Relaxed structures: Cu2GeO3

In Cu2GeO3, every Cu atom was replaced by Li, Ag or Au. Each began in the structure of Cu2GeO3, and the atoms and the lattice relaxed within its symmetry.

Cu2GeO3 (Cc), relaxed in optB88-vdW (SIESTA):
{"group": "Cc", "cell": {"a": 5.497, "b": 10.569, "c": 5.517, "beta": 107.17}, "sites": [["Cu", "4a", 0.0646, 0.2025, 0.6168], ["Cu", "4a", 0.4369, 0.3773, 0.5316], ["Ge", "4a", 0.468, 0.0813, 0.4876], ["O", "4a", 0.0985, 0.4523, 0.3331], ["O", "4a", 0.1266, 0.0729, 0.3951], ["O", "4a", 0.1317, 0.2764, 0.9479]]}

Li2GeO3 (Cc), relaxed in optB88-vdW (SIESTA):
{"group": "Cc", "cell": {"a": 5.441, "b": 9.587, "c": 5.305, "beta": 107.24}, "sites": [["Ge", "4a", 0.0235, 0.4113, 0.9839], ["Li", "4a", 0.0004, 0.0856, 0.9669], ["Li", "4a", 0.0096, 0.2425, 0.4618], ["O", "4a", 0.3613, 0.4179, 0.0805], ["O", "4a", 0.3829, 0.2367, 0.579], ["O", "4a", 0.3961, 0.0695, 0.1158]]}

Au2GeO3 (Cc), relaxed in optB88-vdW (SIESTA):
{"group": "Cc", "cell": {"a": 6.931, "b": 10.821, "c": 5.466, "beta": 113.36}, "sites": [["Au", "4a", 0.1144, 0.0713, 0.9486], ["Au", "4a", 0.3683, 0.3054, 0.8427], ["Ge", "4a", 0.0403, 0.4105, 0.0561], ["O", "4a", 0.3149, 0.4183, 0.1222], ["O", "4a", 0.394, 0.2253, 0.5196], ["O", "4a", 0.4419, 0.0391, 0.1986]]}
